Relaxed structures: SiGe

Films of SiGe with (100) faces were cut to different thicknesses. Hydrogen caps every broken bond. Indices refer to the conventional cell of the ordered crystal (Pmma). On the cubic axes of the simpler crystal in which Si and Ge aren't told apart, (100) is of the type {110}. The in-plane lattice was held at the bulk's, and all atoms relaxed.

The (100) surface of SiGe (Pmma), 3.9 Å film, hydrogen-capped, relaxed in PBEsol (GPAW):
8
Lattice="3.9347 0 0 0 5.5512 0 0 0 17.4711" pbc="T T F"
H 0 2.94 6.494
H 1.967 5.345 6.567
Si 1.967 0.682 7.786
Ge 0 2.038 7.769
Ge 0 3.513 9.702
Si 1.967 4.869 9.685
H 1.967 0.206 10.904
H 0 2.611 10.977

The (100) surface of SiGe (Pmma), 5.9 Å film, hydrogen-capped, relaxed in PBEsol (GPAW):
10
Lattice="3.9347 0 0 0 5.5512 0 0 0 19.4342" pbc="T T F"
H 0 2.949 6.475
H 1.967 5.352 6.587
Si 1.967 0.701 7.8
Ge 0 2.06 7.761
Ge 0 3.523 9.717
Si 1.967 4.906 9.717
Si 1.967 0.701 11.634
Ge 0 2.06 11.673
H 1.967 5.352 12.847
H 0 2.949 12.959

The (100) surface of SiGe (Pmma), 7.9 Å film, hydrogen-capped, relaxed in PBEsol (GPAW):
12
Lattice="3.9347 0 0 0 5.5512 0 0 0 21.3973" pbc="T T F"
H 0 2.912 6.459
H 1.967 5.317 6.605
Si 1.967 0.677 7.81
Ge 0 2.035 7.754
Ge 0 3.499 9.71
Si 1.967 4.885 9.732
Si 1.967 0.667 11.665
Ge 0 2.052 11.687
Ge 0 3.517 13.643
Si 1.967 4.875 13.587
H 1.967 0.235 14.793
H 0 2.64 14.938

The (100) surface of SiGe (Pmma), 9.8 Å film, hydrogen-capped, relaxed in PBEsol (GPAW):
14
Lattice="3.9347 0 0 0 5.5512 0 0 0 23.3604" pbc="T T F"
H 0 2.924 6.447
H 1.967 5.331 6.618
Ge 0 2.057 7.749
Si 1.967 0.699 7.817
Ge 0 3.524 9.703
Si 1.967 4.909 9.742
Si 1.967 0.689 11.68
Ge 0 2.076 11.68
Si 1.967 4.909 13.618
Ge 0 3.524 13.658
Si 1.967 0.699 15.543
Ge 0 2.057 15.612
H 1.967 5.331 16.742
H 0 2.924 16.914
